Computed properties of W4SiGe5 (Imm2)

This crystal was built from Sn4SiGe5 (Imm2; itself made from Ge by substitution) by replacing Sn by W.

We optimised the atoms and lattice with plane-wave r2SCAN in our DFT code, keeping the symmetry. For comparison we relaxed it with PBE (our DFT code) and the machine-learned potential PET-OMAD-S.

Computing times, on virtual CPUs of a shared Intel Xeon (Granite Rapids) server
Method | k-points | Work | Runs | Total CPU time
r2SCAN (VASP) | 7×7×7 | 5 cells of 10 atoms, fixed geometry | 15 | 2.4 h
LAK (VASP) | 7×7×7 | 5 cells of 10 atoms, fixed geometry | 14 | 82 min
This crystal was computed as one of a series. A total includes any relaxation, mostly from another method's geometry, and further runs for band edges, spin states, other properties or references, whose cells and meshes can differ.

The cell's proportions changed by 79% as it relaxed. A machine-learned potential finds that this structure, once disturbed, distorts and gains at least 483 meV per atom. The density of states is a broadened average over interpolated bands, and can be 20% or more from the value at the Fermi level itself.

The crystal is orthorhombic (Imm2). Its primitive cell in extended XYZ format, in Å:
10
Lattice="-2.6502 0 0 0 -4.5386 0 -1.3251 2.2693 16.9813" pbc="T T T"
Si -1.325 0 4.874
Ge -2.65 -2.269 1.37
Ge -1.325 -2.269 3.745
Ge -2.65 -2.269 8.143
Ge -1.325 -2.269 10.515
Ge -2.65 -2.269 14.998
W -2.65 0 0.276
W -2.65 0 7.002
W -1.325 0 11.597
W -2.65 0 13.896

Property | Method and value
Formation energy (eV/atom) | r2SCAN gives 0.913, PBE gives 0.831, PET-OMAD-S gives 0.842
Volume per atom (Å³) | r2SCAN gives 20.43, PBE gives 20.89, PET-OMAD-S gives 19.89
Density of states at E_F (states/eV per atom) | r2SCAN gives 0.62, PBE gives 0.68

It has no band gap in r2SCAN, and the states at the Fermi level are mainly W d. With 10×10×10 k-points in place of 7×7×7, r2SCAN gives a density of states at E_F of 0.57 states/eV per atom.

At 0 K, PET-OMAD-S finds it unstable, with imaginary vibration at the zone centre (down to 89i cm⁻¹). In r2SCAN it is unstable against its elements.